Computed properties of AuCuF6 (R-3)

The starting structure is a calculated one from the Open Quantum Materials Database. Relaxed with r2SCAN (GPAW) in place of r2SCAN (VASP), this cell has proportions that differ by 2%, so its geometry is uncertain.

Method
The geometry is from r2SCAN (VASP, 520 eV cutoff) under symmetry constraints. Values from PBEsol (VASP), the machine-learned potential SevenNet-l3i5 and LDA (GPAW) follow a separate relaxation.

Computing times, on virtual CPUs of a shared Intel Xeon server
Method | k-points | One run
r2SCAN (VASP) | 6×6×6 | not given
r2SCAN (GPAW) | 6×6×6 | 3.1 min on 4 CPUs
PBEsol (VASP) | 6×6×6 | not given
LDA (GPAW) | 6×6×6 | 91 s on 2 CPUs
r2SCAN+D3(BJ) (GPAW) | 6×6×6 | 3.9 min on 2 CPUs
LMBJ (VASP) | 6×6×6 | not given
HSE06 (Quantum ESPRESSO) | 4×4×4 | not given
SevenNet-l3i5 | n/a | under 1 s on 1 CPU
PBEsol+DMFT (w2dynamics) | 8×8×8 | not given
One run is the wall time to compute the 8-atom cell from scratch, at fixed geometry with those k-points, plus any analysis of its bands, orbitals and charges, which differs between methods. DMFT's k-points and times are for primitive cells, which can have fewer atoms, and one run covers its bands and all the iterations of its loop.

Properties
Property | Method and value
Band gap (eV) | r2SCAN gives 0.12, PBEsol gives 0.11, LDA gives 0.10
Formation energy (eV/atom) | r2SCAN gives −1.338, PBEsol gives −1.180, SevenNet-l3i5 gives −1.241, LDA gives −1.269
Volume per atom (Å³) | r2SCAN gives 13.79, PBEsol gives 13.91, SevenNet-l3i5 gives 13.76, LDA gives 12.59
Bulk modulus (GPa) | SevenNet-l3i5 gives 24

Dynamical mean-field theory (PBEsol+DMFT in w2dynamics; U = 9.4 eV and J = 0.98 eV on Cu d; a static U of 12 eV on F p) describes the paramagnet at 600 K. Such results depend on U and J, and some true Mott insulators stay metals. The paramagnet is a semimetal, or has a gap too narrow to survive at this temperature. It has no large unscreened d moment.

Stability
At 0 K, SevenNet-l3i5 finds no imaginary vibration in a supercell of 64 atoms.

Structure
Trigonal, R-3 (No. 148, hexagonal axes), with a = 5.268 Å, c = 13.772 Å
F 18f (0.0630, 0.3278, 0.0818)
Cu 3a (0, 0, 0)
Au 3b (0, 0, 1/2)

Cu has 6 F at 1.95 Å; Au has 6 F at 2.01 Å.